Relaxed structures: EuAg5

In EuAg5, one Eu atom in 6 was replaced by K, La or Hf. All runs used one cell of 36 atoms, in which the atoms and the lattice relaxed.

EuAg5 (P6/mmm), spin-polarized, relaxed in PBEsol:
{"group": "P6/mmm", "cell": {"a": 5.549, "c": 4.58}, "sites": [["Ag", "2c", "1/3", "2/3", 0], ["Ag", "3g", 0, 0.5, 0.5], ["Eu", "1a", 0, 0, 0]]}

EuAg5 (P6/mmm), spin-polarized, relaxed in r2SCAN:
{"group": "P6/mmm", "cell": {"a": 5.633, "c": 4.625}, "sites": [["Ag", "2c", "1/3", "2/3", 0], ["Ag", "3g", 0, 0.5, 0.5], ["Eu", "1a", 0, 0, 0]]}

K substituting for Eu in EuAg5 (P6/mmm), 1 in 6, spin-polarized, relaxed in PBEsol:
{"group": "P6/mmm", "cell": {"a": 9.642, "c": 9.151}, "sites": [["Ag", "6i", 0, 0.5, 0.2512], ["Ag", "6j", 0, 0.3361, 0], ["Ag", "6k", 0, 0.3318, 0.5], ["Ag", "12o", 0.1686, 0.3372, 0.2502], ["Eu", "1b", 0, 0, 0.5], ["Eu", "2c", "1/3", "2/3", 0], ["Eu", "2d", "1/3", "2/3", 0.5], ["K", "1a", 0, 0, 0]]}

K substituting for Eu in EuAg5 (P6/mmm), 1 in 6, spin-polarized, relaxed in r2SCAN:
{"group": "P6/mmm", "cell": {"a": 9.788, "c": 9.237}, "sites": [["Ag", "6i", 0, 0.5, 0.2508], ["Ag", "6j", 0, 0.3355, 0], ["Ag", "6k", 0, 0.3322, 0.5], ["Ag", "12o", 0.1686, 0.3373, 0.2504], ["Eu", "1b", 0, 0, 0.5], ["Eu", "2c", "1/3", "2/3", 0], ["Eu", "2d", "1/3", "2/3", 0.5], ["K", "1a", 0, 0, 0]]}

La substituting for Eu in EuAg5 (P6/mmm), 1 in 6, spin-polarized, relaxed in PBEsol:
{"group": "P6/mmm", "cell": {"a": 9.612, "c": 9.163}, "sites": [["Ag", "6i", 0, 0.5, 0.2501], ["Ag", "6j", 0, 0.3338, 0], ["Ag", "6k", 0, 0.3337, 0.5], ["Ag", "12o", 0.1663, 0.3326, 0.25], ["Eu", "1b", 0, 0, 0.5], ["Eu", "2c", "1/3", "2/3", 0], ["Eu", "2d", "1/3", "2/3", 0.5], ["La", "1a", 0, 0, 0]]}

La substituting for Eu in EuAg5 (P6/mmm), 1 in 6, spin-polarized, relaxed in r2SCAN:
{"group": "P6/mmm", "cell": {"a": 9.753, "c": 9.258}, "sites": [["Ag", "6i", 0, 0.5, 0.25], ["Ag", "6j", 0, 0.3335, 0], ["Ag", "6k", 0, 0.3339, 0.5], ["Ag", "12o", 0.1661, 0.3322, 0.25], ["Eu", "1b", 0, 0, 0.5], ["Eu", "2c", "1/3", "2/3", 0], ["Eu", "2d", "1/3", "2/3", 0.5], ["La", "1a", 0, 0, 0]]}

Hf substituting for Eu in EuAg5 (P6/mmm), 1 in 6, spin-polarized, relaxed in PBEsol:
{"group": "P6mm", "cell": {"a": 9.54, "c": 9.19}, "sites": [["Ag", "3c", 0, 0.5, 0.2341], ["Ag", "3c", 0, 0.5, 0.7613], ["Ag", "6d", 0, 0.3061, 0.9952], ["Ag", "6d", 0, 0.3426, 0.4965], ["Ag", "6e", 0.1651, 0.3303, 0.2523], ["Ag", "6e", 0.1679, 0.3358, 0.7401], ["Eu", "1a", 0, 0, 0.5064], ["Eu", "2b", "1/3", "2/3", 0.0013], ["Eu", "2b", "1/3", "2/3", 0.5035], ["Hf", "1a", 0, 0, 0.088]]}

Hf substituting for Eu in EuAg5 (P6/mmm), 1 in 6, spin-polarized, relaxed in r2SCAN:
{"group": "P6mm", "cell": {"a": 9.675, "c": 9.29}, "sites": [["Ag", "3c", 0, 0.5, 0.237], ["Ag", "3c", 0, 0.5, 0.7663], ["Ag", "6d", 0, 0.3032, 0.0053], ["Ag", "6d", 0, 0.343, 0.5035], ["Ag", "6e", 0.1652, 0.3303, 0.7476], ["Ag", "6e", 0.1683, 0.3366, 0.2608], ["Eu", "1a", 0, 0, 0.496], ["Eu", "2b", "1/3", "2/3", 0.4961], ["Eu", "2b", "1/3", "2/3", 0.9977], ["Hf", "1a", 0, 0, 0.908]]}
